In3Ir2Ag (P4/mmm)

In3Ir2Ag was built from Mg3Ir2Ag (P4/mmm) by replacing Mg by Cd, then replacing Cd by In.

Method
Our DFT code relaxed the cell in r2SCAN, with our DFT code's soft PAW datasets, plane waves to 500 eV, Gaussian smearing of 0.1 eV. A copy was also relaxed with the hybrid HSE06 (our DFT code) and PBEsol (our DFT code).

Computing times, on virtual CPUs of a shared AMD EPYC server
Method | k-points | One run
r2SCAN (our DFT code) | 11×11×4 | 38 s on 1 CPU
r2SCAN (VASP) | 11×11×4 | not given
PBEsol (our DFT code) | 11×11×4 | 31 s on 1 CPU
LAK (VASP) | 11×11×4 | not given
MS-PBEl (VASP) | 11×11×4 | not given
HSE06 (our DFT code) | 9×9×3 | 28 s on 4 CPUs
RPA@r2SCAN (VASP) | n/a | not given
One run is the wall time to compute the 6-atom cell from scratch, at fixed geometry with those k-points, plus any analysis of its bands, orbitals and charges, which differs between methods. The RPA's time for a cell covers about twenty starts of its program, on the primitive cell and several k-meshes, which count as one run.

The cell's proportions changed by 26% as it relaxed. HSE06 tends to make a metal's bands too wide and its moments too large, so a GGA is often nearer to measurement. The density of states is a broadened average over interpolated bands, and can be 20% or more from the value at the Fermi level itself.

Structure
data_In3Ir2Ag
_symmetry_space_group_name_H-M 'P4/mmm'
_symmetry_Int_Tables_number 123
_cell_length_a 3.062
_cell_length_b 3.062
_cell_length_c 11.454
_cell_angle_alpha 90
_cell_angle_beta 90
_cell_angle_gamma 90
loop_
_atom_site_label
_atom_site_fract_x
_atom_site_fract_y
_atom_site_fract_z
In1 0 0 0
In2 0 0 0.3117
Ag1 0.5 0.5 0.5
Ir1 0.5 0.5 0.1577

Properties
Property | r2SCAN | HSE06 | PBEsol
Formation energy (eV/atom) | −0.073 | −0.137 | −0.010
Volume per atom (Å³) | 17.90 | 17.91 | 17.52
Bulk modulus (GPa) | n/a | 120 | 137
Density of states at E_F (states/eV per atom) | 0.33 | 0.28 | 0.36
Highest phonon at Γ (cm⁻¹) | 184 | 187 | 186

It has no band gap in r2SCAN. It has none in HSE06 either. The machine-learned potential SevenNet-l3i5 has no result, as it relaxes the parent to another structure.

Stability
At 0 K, r2SCAN finds no imaginary vibration at the zone centre. The RPA's numerical error is about 5 meV per atom in a crystal with a clear gap and 15 in one without, or at times three times that, so it doesn't resolve smaller differences. In RPA@r2SCAN (VASP), at the r2SCAN geometry, this crystal's formation energy from the elements is −0.101 eV/atom.